Ti2Re2SSe7 (P3m1)

Ti2Re2SSe7 was derived from Mo2Re2SSe7 (P3m1; itself made from MoSe2 by substitution) by replacing Mo by Ti.

How was it computed?
We optimised the atoms and lattice with plane-wave r2SCAN+D3(BJ) in VASP, keeping the symmetry. We then ran LDA (GPAW) on the result. For comparison we relaxed it with rev-vdW-DF2 (Quantum ESPRESSO).

Computing times, on virtual CPUs of a shared Intel Xeon server
Method | k-points | One run
r2SCAN+D3(BJ) (VASP) | 12×12×1 | not given
r2SCAN+D3(BJ) (GPAW) | 12×12×1 | 12 min on 8 CPUs
rev-vdW-DF2 (Quantum ESPRESSO) | 12×12×1 | not given
LDA (GPAW) | 12×12×1 | 3.6 min on 2 CPUs
One run is the wall time to compute the 12-atom cell from scratch, at fixed geometry with those k-points, plus any analysis of its bands, orbitals and charges, which differs between methods.

A machine-learned potential finds that this structure, once disturbed, distorts and gains at least 30 meV per atom. The formation energy's elemental references include the S8 molecule. The density of states is a broadened average over interpolated bands, and can be 20% or more from the value at the Fermi level itself.

Where are the atoms?
The crystal is trigonal (P3m1). Its primitive cell in POSCAR format:
Ti2Re2SSe7
1.0
3.422 0 0
-1.711 2.9636 0
0 0 24.8302
S Se Ti Re
1 7 2 2
Direct
0.3333 0.6667 0.4406
0.6667 0.3333 0.1888
0.3333 0.6667 0.3165
0.6667 0.3333 0.0591
0.3333 0.6667 0.9363
0.6667 0.3333 0.6843
0.3333 0.6667 0.8116
0.6667 0.3333 0.5596
0.6667 0.3333 0.3827
0.3333 0.6667 0.1246
0.6667 0.3333 0.8736
0.3333 0.6667 0.6222

What does the calculation predict?
Method | Formation energy (eV/atom) | Volume per atom (Å³) | Density of states within 0.4 eV of E_F (states/eV per atom)
r2SCAN+D3(BJ) | −0.699 | 20.98 | 0.62
rev-vdW-DF2 | −0.626 | 20.82 | 0.69
LDA | n/a | n/a | 0.67

It has no band gap in r2SCAN+D3(BJ), and the states at the Fermi level are mainly Re d and Ti d.